Monoclinic NaNiGe2O6 from first principles

The starting structure is that of LiVSi2O6 (C2/c), with V replaced by Ni, Li replaced by Na, and Si replaced by Ge.

Method
VASP relaxed the atoms and the lattice in PBE+U, with PBE PAW potentials (O, Na_pv, Ni_pv, Ge_d), a 520 eV cutoff, Gaussian smearing of 0.05 eV, U = 6.2 eV on Ni d and 4×4×5 k-points along the computed cell's own vectors. r2SCAN was run once at that geometry, with no U, from the same starting spins. The spins are collinear and spin–orbit coupling is left out, so no moment has an orbital part. An atom's moment is the part within a sphere round it, so the atoms' moments needn't add up to the cell's. In a test, such moments on V to Ni lay typically 0.2 to 0.4 μB from measured ordered moments. In a test, a search of spin orders like the one below ended with antiparallel spins for three in four known antiferromagnets, and with parallel ones for seven in eight ferromagnets.

Computing times, on virtual CPUs of a shared server
Method | k-points | Work | Runs | Total CPU time
PBE+U (VASP) | 4×4×5 | 1 cell of 20 atoms, relaxed | 23 | 21 h
r2SCAN (VASP) | 4×4×5 | 1 cell of 20 atoms, fixed geometry | 1 | 1.9 h
A total includes any relaxation, mostly from another method's geometry, and further runs for band edges, spin states, other properties or references, whose cells and meshes can differ.

In a metal, r2SCAN tends to overstate moments. The PBE+U formation energy is against the pure elements, each relaxed by the same method but with no U on Ni. It includes the fitted corrections of Wang et al. (2021) that the Materials Project uses: −0.687 eV for each O and −2.541 eV for each Ni. In a test on known compounds, such values lay typically 0.05 eV per atom from measured enthalpies, and over 0.18 in one case of ten. It doesn't show whether the crystal is stable against other compounds.

Structure
The crystal is monoclinic (C2/c). Its 20-atom cell in JSON:
{"lattice_angstrom": [[5.1625, -4.4795, 0.0769], [5.1625, 4.4795, 0.0769], [-1.8699, 0.0, 5.1807]], "species": ["O", "O", "O", "O", "O", "O", "O", "O", "O", "O", "O", "O", "Na", "Na", "Ni", "Ni", "Ge", "Ge", "Ge", "Ge"], "fractional": [[0.982, 0.8134, 0.377], [0.3554, 0.3641, 0.0086], [0.6359, 0.6446, 0.4914], [0.6446, 0.6359, 0.9914], [0.3641, 0.3554, 0.5086], [0.6277, 0.0718, 0.2791], [0.018, 0.1866, 0.623], [0.8134, 0.982, 0.877], [0.9282, 0.3723, 0.2209], [0.3723, 0.9282, 0.7209], [0.0718, 0.6277, 0.7791], [0.1866, 0.018, 0.123], [0.7015, 0.2985, 0.75], [0.2985, 0.7015, 0.25], [0.087, 0.913, 0.75], [0.913, 0.087, 0.25], [0.6188, 0.8126, 0.7956], [0.3812, 0.1874, 0.2044], [0.8126, 0.6188, 0.2956], [0.1874, 0.3812, 0.7044]]}

Spin moments in μB, in the same order of atoms:
PBE+U: −0.12 −0.02 −0.02 −0.02 −0.02 −0.12 −0.12 −0.12 −0.12 −0.12 −0.12 −0.12 0.00 0.00 1.57 1.57 0.01 0.01 0.01 0.01
r2SCAN: −0.04 0.00 0.00 0.00 0.00 −0.04 −0.04 −0.04 −0.04 −0.04 −0.04 −0.04 0.00 0.00 1.16 1.16 0.01 0.01 0.01 0.01

Results
Net spin moment of the 20-atom cell: PBE+U gives 2.00 μB, r2SCAN gives 2.00 μB
Formation energy: PBE+U gives −1.814 eV/atom
Volume: PBE+U gives 12.04 Å³ per atom

In PBE+U the state given has parallel spins, and no gap or one of under 0.1 eV. Its spins started with sizes of 3 μB on Ni. The crystal was first relaxed from a start with parallel spins, and one other pattern of signs was then tried at that geometry. The first state is the one given. The other had antiparallel spins that cancel, and lay 473 meV per atom of Ni above it. An order that wasn't tried may lie lower. The relaxation kept the symmetry of the atoms and their starting spins. Any distortions of under 0.02 Å were then averaged out.